Crystal record: MgAg2Al2 (C2/m)

The starting structure is a calculated one from the Alexandria database (agm005830876).

How was it computed?
Our DFT code relaxed the cell in r2SCAN, with our DFT code's soft PAW datasets, plane waves to 500 eV, Gaussian smearing of 0.1 eV. A copy was also relaxed with the hybrid HSE06 (our DFT code), PBEsol (our DFT code) and the machine-learned potential PET-MAD-S 1.6.

Computing times, on virtual CPUs of a shared AMD EPYC server
Method | k-points | One run
r2SCAN (our DFT code) | 9×9×13 | 74 s on 1 CPU
r2SCAN (VASP) | 9×9×13 | not given
PBEsol (our DFT code) | 9×9×13 | 66 s on 1 CPU
TASK (VASP) | 9×9×13 | not given
r2SCAN+SOC (our DFT code) | 9×9×13 | 82 s on 2 CPUs
HSE06 (our DFT code) | 7×7×11 | 45 s on 4 CPUs
PET-MAD-S 1.6 | n/a | under 1 s on 1 CPU
One run is the wall time to compute the 5-atom cell from scratch, at fixed geometry with those k-points, plus any analysis of its bands, orbitals and charges, which differs between methods.

HSE06 tends to make a metal's bands too wide and its moments too large, so a GGA is often nearer to measurement. The density of states is a broadened average over interpolated bands, and can be 20% or more from the value at the Fermi level itself.

Where are the atoms?
The crystal is monoclinic (C2/m). Its primitive cell in JSON:
{"lattice_angstrom": [[-2.2269, 5.9744, 2.9547], [2.2269, 5.9744, 2.9547], [0.0, 0.6544, -2.9509]], "species": ["Mg", "Al", "Al", "Ag", "Ag"], "fractional": [[0.0, 0.0, 0.0], [0.2174, 0.2174, 0.716], [0.7826, 0.7826, 0.2841], [0.3942, 0.3942, 0.4004], [0.6058, 0.6058, 0.5996]]}

What does the calculation predict?
Property | r2SCAN | HSE06 | PBEsol | PET-MAD-S 1.6
Formation energy (eV/atom) | −0.076 | −0.093 | −0.123 | −0.099
Volume per atom (Å³) | 17.43 | 17.74 | 17.23 | 17.45
Bulk modulus (GPa) | n/a | 76 | 83 | 80
Density of states at E_F (states/eV per atom) | 0.25 | 0.21 | 0.26 | n/a
Shear modulus (GPa) | n/a | n/a | 25 | 36
Debye temperature from elasticity (K) | n/a | n/a | 272 | 325
Highest phonon at Γ (cm⁻¹) | 342 | 325 | 341 | 345

It has no band gap in r2SCAN. It has none in HSE06 either.

What is known of its stability?
At 0 K, r2SCAN finds no imaginary vibration at the zone centre.